Relaxed structures: GaAl4B3P8

One point defect at a time was put into GaAl4B3P8: Al vacancy (site 3 of 3); P vacancy (site 1 of 6). The perfect cell has 32 atoms. Its lattice was held, and the atoms relaxed.

A neutral Al vacancy (site 3 of 3) in GaAl4B3P8 (Cm), 32-atom cell, spin-polarized, relaxed in r2SCAN (VASP) (doubtful: the cell, or its vacuum, may be too small for this result):
31
Lattice="0 -7.2605 0 -6.3429 -3.6302 -0.0357 4.1612 0 -11.7966" pbc="T T T"
Al 0.81 -8.878 -11.777
Al 0.81 -5.643 -11.777
P -0.737 -7.26 -11.291
P -0.154 -3.63 -11.172
P 2.997 -6.152 -10.79
P 2.997 -1.109 -10.79
Al -0.14 -7.26 -9.027
Ga -0.047 -3.63 -8.898
B -3.19 -9.233 -8.822
B -3.19 -5.288 -8.822
P 2.259 -3.63 -8.337
P -1.299 -9.086 -8.207
P -1.299 -5.435 -8.207
P 2.136 -7.26 -7.937
Al -4.196 -7.26 -5.97
Al -1.022 -5.428 -5.909
B -4.231 -3.63 -5.872
Al -1.022 -1.833 -5.909
P -2.314 -3.63 -5.254
P -2.078 -7.26 -5.152
P 1.182 -5.612 -5.045
P 1.182 -1.649 -5.045
B -5.154 -9.111 -3.013
B -5.154 -5.41 -3.013
Al -2.02 -7.26 -2.889
Ga -2.032 -3.63 -2.948
P 0.297 -3.63 -2.497
P -3.29 -9.077 -2.283
P -3.29 -5.444 -2.283
P 0.232 -7.26 -2.117
B -6.135 -3.63 -0.078

A neutral Al vacancy (site 3 of 3) in GaAl4B3P8 (Cm), 32-atom cell, spin-polarized, relaxed in PBEsol (VASP) (doubtful: the cell, or its vacuum, may be too small for this result):
31
Lattice="0 -7.2318 0 -6.3363 -3.6159 -0.0465 4.1365 0 -11.7467" pbc="T T T"
Al 0.769 -8.822 -11.726
Al 0.769 -5.642 -11.726
P -0.861 -7.232 -11.317
P -0.189 -3.616 -11.133
P 2.97 -6.115 -10.739
P 2.97 -1.117 -10.739
Al -0.107 -7.232 -9.045
Ga -0.063 -3.616 -8.857
B -3.204 -9.184 -8.797
B -3.204 -5.279 -8.797
P 2.25 -3.616 -8.312
P -1.313 -9.03 -8.2
P -1.313 -5.433 -8.2
P 2.137 -7.232 -7.902
Al -4.216 -7.232 -5.951
Al -1.014 -5.409 -5.89
B -4.238 -3.616 -5.86
Al -1.014 -1.823 -5.89
P -2.333 -3.616 -5.255
P -2.095 -7.232 -5.13
P 1.179 -5.602 -5.009
P 1.179 -1.63 -5.009
B -5.158 -9.067 -3.001
B -5.158 -5.396 -3.001
Al -2.013 -7.232 -2.858
Ga -1.976 -3.616 -2.942
P 0.323 -3.616 -2.409
P -3.293 -9.059 -2.291
P -3.293 -5.404 -2.291
P 0.245 -7.232 -2.104
B -6.139 -3.616 -0.088

A neutral P vacancy (site 1 of 6) in GaAl4B3P8 (Cm), 32-atom cell, relaxed in r2SCAN (VASP) (doubtful: the result may have an error that comes from the set-up or the analysis):
31
Lattice="0 -7.2605 0 -6.3429 -3.6302 -0.0357 4.1612 0 -11.7966" pbc="T T T"
Al 0.973 -5.43 -11.784
B -2.197 -3.636 -11.757
Al 0.883 -9.074 -11.739
P -0.334 -3.681 -11.017
P -0.12 -7.195 -10.888
P 3.187 -5.618 -10.943
P 3.118 -1.638 -10.942
B 2.74 -1.748 -8.984
B -3.162 -9.125 -8.916
Ga -0.148 -3.849 -8.676
Al -0.126 -7.068 -8.583
P 2.254 -3.575 -8.299
P -1.302 -9.084 -8.189
P 2.206 -7.295 -8
Al -0.841 -5.412 -6.342
Al -4.16 -7.243 -5.933
B -4.165 -3.673 -5.911
Al -1.08 -1.809 -5.892
P -2.242 -3.728 -5.37
P -1.996 -7.113 -5.248
P 1.221 -5.633 -5.096
P 1.15 -1.652 -5.047
Ga -2.108 -3.677 -3.064
B -5.235 -9.144 -3.025
Al -2.086 -7.244 -2.953
B -5.25 -5.394 -3.001
P 0.183 -3.644 -2.414
P -3.362 -9.097 -2.314
P -3.377 -5.45 -2.288
P 0.135 -7.27 -2.091
Al -0.016 -3.62 0

A neutral P vacancy (site 1 of 6) in GaAl4B3P8 (Cm), 32-atom cell, relaxed in PBEsol (VASP) (doubtful: the result may have an error that comes from the set-up or the analysis):
31
Lattice="0 -7.2318 0 -6.3363 -3.6159 -0.0465 4.1365 0 -11.7467" pbc="T T T"
Al 0.868 -9.044 -11.69
Al 0.964 -5.41 -11.74
B -2.214 -3.625 -11.727
P -0.363 -3.673 -10.974
P 3.174 -5.61 -10.89
P 3.108 -1.623 -10.894
P -0.137 -7.167 -10.832
B -3.186 -9.098 -8.883
B 2.735 -1.738 -8.943
Ga -0.165 -3.847 -8.641
Al -0.153 -7.018 -8.528
P 2.243 -3.574 -8.279
P -1.324 -9.054 -8.172
P 2.196 -7.264 -7.96
Al -0.836 -5.356 -6.343
Al -1.092 -9.024 -5.871
Al -4.17 -7.217 -5.918
B -4.178 -3.657 -5.9
P -2.263 -3.711 -5.356
P -1.997 -7.051 -5.243
P 1.212 -5.622 -5.065
P 1.138 -1.633 -5.022
Ga -2.107 -3.671 -3.055
B -5.243 -9.117 -3.024
B -5.259 -5.369 -3
Al -2.084 -7.221 -2.946
P 0.188 -3.633 -2.421
P -3.374 -9.07 -2.318
P -3.394 -5.434 -2.291
P 0.141 -7.242 -2.076
Al -0.012 -3.609 -0.005
